Relaxed structures: In2TeS

In In2TeS, every S atom was replaced by N, O or P. Each began in the structure of In2TeS, and the atoms and the lattice relaxed within its symmetry.

In2TeS (Ama2), unstable to distortion according to a learned potential, relaxed in WC (SIESTA):
{"group": "Ama2", "cell": {"a": 6.834, "b": 11.545, "c": 11.419}, "sites": [["In", "4a", 0, 0, 0.515], ["In", "4a", 0, 0, 0.9882], ["In", "8c", 0.0005, 0.2442, 0.7573], ["S", "4b", 0.25, 0.0808, 0.7511], ["S", "4b", 0.25, 0.2622, 0.4193], ["Te", "4b", 0.25, 0.2507, 0.0593], ["Te", "4b", 0.25, 0.4396, 0.7526]]}

In2TeP (Ama2), unstable to distortion according to a learned potential, relaxed in WC (SIESTA):
{"group": "Ama2", "cell": {"a": 7.047, "b": 11.259, "c": 10.661}, "sites": [["In", "4a", 0, 0, 0.5365], ["In", "4a", 0, 0, 0.9209], ["In", "8c", 0.0033, 0.2437, 0.2669], ["P", "4b", 0.25, 0.0845, 0.7214], ["P", "4b", 0.25, 0.3029, 0.4455], ["Te", "4b", 0.25, 0.2203, 0.0534], ["Te", "4b", 0.25, 0.458, 0.7885]]}
